Relaxed structures: MoNi2

In MoNi2, every Mo atom was replaced by Cr, Ta or W. Each began in the structure of MoNi2, and the atoms and the lattice relaxed within its symmetry.

MoNi2 (Immm), relaxed in LDA (GPAW):
{"group": "Immm", "cell": {"a": 2.561, "b": 3.588, "c": 7.539}, "sites": [["Mo", "2a", 0, 0, 0], ["Ni", "4i", 0, 0, 0.3307]]}

MoNi2 (Immm), relaxed in r2SCAN-L (VASP):
{"group": "Immm", "cell": {"a": 2.609, "b": 3.658, "c": 7.688}, "sites": [["Mo", "2a", 0, 0, 0], ["Ni", "4i", 0, 0, 0.3305]]}

MoNi2 (Immm), relaxed in vdW-DF-cx (SIESTA):
{"group": "Immm", "cell": {"a": 2.597, "b": 3.63, "c": 7.634}, "sites": [["Mo", "2a", 0, 0, 0], ["Ni", "4i", 0, 0, 0.331]]}

CrNi2 (Immm), relaxed in r2SCAN (VASP):
{"group": "Immm", "cell": {"a": 2.442, "b": 3.542, "c": 7.324}, "sites": [["Cr", "2a", 0, 0, 0], ["Ni", "4i", 0, 0, 0.3336]]}

CrNi2 (Immm), relaxed in LDA (GPAW):
{"group": "Immm", "cell": {"a": 2.416, "b": 3.489, "c": 7.246}, "sites": [["Cr", "2a", 0, 0, 0], ["Ni", "4i", 0, 0, 0.3337]]}

CrNi2 (Immm), relaxed in r2SCAN-L (VASP):
{"group": "Immm", "cell": {"a": 2.454, "b": 3.557, "c": 7.366}, "sites": [["Cr", "2a", 0, 0, 0], ["Ni", "4i", 0, 0, 0.3337]]}

TaNi2 (Immm), relaxed in r2SCAN (VASP):
{"group": "Immm", "cell": {"a": 3.147, "b": 3.148, "c": 7.829}, "sites": [["Ni", "4i", 0, 0, 0.3335], ["Ta", "2a", 0, 0, 0]]}

TaNi2 (started in Immm), relaxed in PBEsol (VASP):
{"group": "I4/mmm", "cell": {"a": 3.136, "c": 7.793}, "sites": [["Ni", "4e", 0, 0, 0.3334], ["Ta", "2a", 0, 0, 0]]}

TaNi2 (started in Immm), relaxed in LDA (GPAW):
{"group": "I4/mmm", "cell": {"a": 3.11, "c": 7.702}, "sites": [["Ni", "4e", 0, 0, 0.3332], ["Ta", "2a", 0, 0, 0]]}

TaNi2 (started in Immm), relaxed in r2SCAN-L (VASP):
{"group": "I4/mmm", "cell": {"a": 3.162, "c": 7.87}, "sites": [["Ni", "4e", 0, 0, 0.3335], ["Ta", "2a", 0, 0, 0]]}

WNi2 (Immm), relaxed in LDA (GPAW):
{"group": "Immm", "cell": {"a": 2.602, "b": 3.563, "c": 7.557}, "sites": [["Ni", "4i", 0, 0, 0.3309], ["W", "2a", 0, 0, 0]]}

WNi2 (Immm), relaxed in r2SCAN-L (VASP):
{"group": "Immm", "cell": {"a": 2.651, "b": 3.622, "c": 7.701}, "sites": [["Ni", "4i", 0, 0, 0.3307], ["W", "2a", 0, 0, 0]]}

WNi2 (Immm), relaxed in vdW-DF-cx (SIESTA):
{"group": "Immm", "cell": {"a": 2.632, "b": 3.612, "c": 7.656}, "sites": [["Ni", "4i", 0, 0, 0.331], ["W", "2a", 0, 0, 0]]}

CrNi2 (Immm), held on the lattice of MoNi2, relaxed in r2SCAN (VASP):
{"group": "Immm", "cell": {"a": 2.595, "b": 3.642, "c": 7.644}, "sites": [["Cr", "2a", 0, 0, 0], ["Ni", "4i", 0, 0, 0.3346]]}

CrNi2 (Immm), held on the lattice of MoNi2, relaxed in PBEsol (VASP):
{"group": "Immm", "cell": {"a": 2.585, "b": 3.624, "c": 7.614}, "sites": [["Cr", "2a", 0, 0, 0], ["Ni", "4i", 0, 0, 0.3347]]}

CrNi2 (Immm), held on the lattice of MoNi2, relaxed in LDA (GPAW):
{"group": "Immm", "cell": {"a": 2.561, "b": 3.589, "c": 7.538}, "sites": [["Cr", "2a", 0, 0, 0], ["Ni", "4i", 0, 0, 0.3346]]}

CrNi2 (Immm), held on the lattice of MoNi2, relaxed in r2SCAN-L (VASP):
{"group": "Immm", "cell": {"a": 2.609, "b": 3.658, "c": 7.688}, "sites": [["Cr", "2a", 0, 0, 0], ["Ni", "4i", 0, 0, 0.3348]]}
